SrCaP4 (C2)

This crystal was modelled from SrCaN4 (C2) by replacing N by P.

We optimised the atoms and lattice with plane-wave r2SCAN in our DFT code, keeping the symmetry. For comparison we relaxed it with the hybrid HSE06 (our DFT code) and PBEsol (our DFT code).

Computing times, on virtual CPUs of a shared AMD EPYC server
Method | k-points | One run
r2SCAN (our DFT code) | 10×10×5 | 90 s on 1 CPU
r2SCAN (VASP) | 10×10×5 | not given
PBEsol (our DFT code) | 10×10×5 | 54 s on 1 CPU
r2SCAN (our DFT code, second run) | 10×10×5 | 49 s on 1 CPU
HSE06 (our DFT code) | 8×8×4 | 1.7 min on 2 CPUs
HISS+SOC (our DFT code) | 8×8×4 | 3.1 min on 12 CPUs
One run is the wall time to compute the 6-atom cell from scratch, at fixed geometry with those k-points, plus any analysis of its bands, orbitals and charges, which differs between methods.

The cell's proportions changed by 34% as it relaxed. A machine-learned potential finds that this structure, once disturbed, distorts and gains at least 50 meV per atom. The formation energy's elemental references include orthorhombic P. HSE06 tends to make a metal's bands too wide and its moments too large, so a GGA is often nearer to measurement. The density of states is a broadened average over interpolated bands, and can be 20% or more from the value at the Fermi level itself.

data_SrCaP4
_symmetry_space_group_name_H-M 'C2'
_symmetry_Int_Tables_number 5
_cell_length_a 6.74
_cell_length_b 5.487
_cell_length_c 7.606
_cell_angle_alpha 90
_cell_angle_beta 106.68
_cell_angle_gamma 90
loop_
_atom_site_label
_atom_site_fract_x
_atom_site_fract_y
_atom_site_fract_z
P1 0.1064 0.2039 0.6469
P2 0.1774 0.4231 0.22
Ca1 0 0.691 0.5
Sr1 0 0.9141 0

At 0 K, HSE06 finds no imaginary vibration at the zone centre, though the machine-learned potential PET-MAD-S 1.6 finds a vibration that is very soft or unstable.

Property | Method and value
Formation energy (eV/atom) | r2SCAN gives −0.757, HSE06 gives −0.648, PBEsol gives −0.689
Volume per atom (Å³) | r2SCAN gives 22.45, HSE06 gives 22.60, PBEsol gives 21.19
Bulk modulus (GPa) | HSE06 gives 39, PBEsol gives 50
Density of states at E_F (states/eV per atom) | r2SCAN gives 0.18, HSE06 gives 0.18, PBEsol gives 0.24
Highest phonon at Γ (cm⁻¹) | HSE06 gives 490

It has no band gap in r2SCAN, and the states at the Fermi level are mainly P p. It has none in HSE06 or HISS+SOC either.